Orthorhombic InAl3As3Sb from first principles

The starting structure is that of AlAs (F-43m), with 1/4 of the As replaced by Sb and 1/4 of the Al replaced by In in one ordered arrangement.

How was it computed?
We optimised the atoms and lattice with plane-wave HSE06 in VASP, keeping the symmetry. For comparison we relaxed it with r2SCAN (VASP) and the machine-learned potential SevenNet-l3i5.

Computing times, on virtual CPUs of a shared Intel Xeon server
Method | k-points | One run
HSE06 (VASP) | 5×3×3 | not given
r2SCAN (VASP) | 6×4×4 | not given
mBJ (VASP) | 6×4×4 | not given
B3LYP (PySCF) | 3×2×2 | 8.7 min on 1 CPU
SevenNet-l3i5 | n/a | under 1 s on 1 CPU
One run is the wall time to compute the 8-atom cell from scratch, at fixed geometry with those k-points, plus any analysis of its bands, orbitals and charges, which differs between methods. Semilocal runs correct the energies, forces and stresses of HSE06 (VASP) for a coarse k-mesh, and a single run's time leaves them out.

Spin-orbit coupling is left out of the properties listed below, though the crystal holds Sb.

What does the calculation predict?
Property | HSE06 | r2SCAN | SevenNet-l3i5
Band gap (eV) | 1.27 | 0.95 | n/a
Formation energy (eV/atom) | −0.471 | −0.464 | −0.337
Volume per atom (Å³) | 25.72 | 25.79 | 26.93
Bulk modulus (GPa) | n/a | n/a | 58

In HSE06 the gap is direct; the valence edge is mainly Sb p and As p; the conduction edge is mainly As s and In s. The hybrid B3LYP in the program PySCF disagrees on the band gap, giving 1.79 eV. PBEsol+D3(BJ) in the program GPAW disagrees on the band gap, giving 0.48 eV. The tight-binding model GFN1-xTB has no result, as it failed a test of convergence.

What is known of its stability?
At 0 K, SevenNet-l3i5 finds no imaginary vibration in a supercell of 16 atoms.

Where are the atoms?
data_InAl3As3Sb
_symmetry_space_group_name_H-M 'Amm2'
_symmetry_Int_Tables_number 38
_cell_length_a 4.17
_cell_length_b 8.351
_cell_length_c 11.817
_cell_angle_alpha 90
_cell_angle_beta 90
_cell_angle_gamma 90
loop_
_atom_site_label
_atom_site_fract_x
_atom_site_fract_y
_atom_site_fract_z
Al1 0 0.2402 0.2546
Al2 0.5 0 0.4899
As1 0.5 0.241 0.37
As2 0 0 0.1352
In1 0.5 0 0.0004
Sb1 0 0 0.6254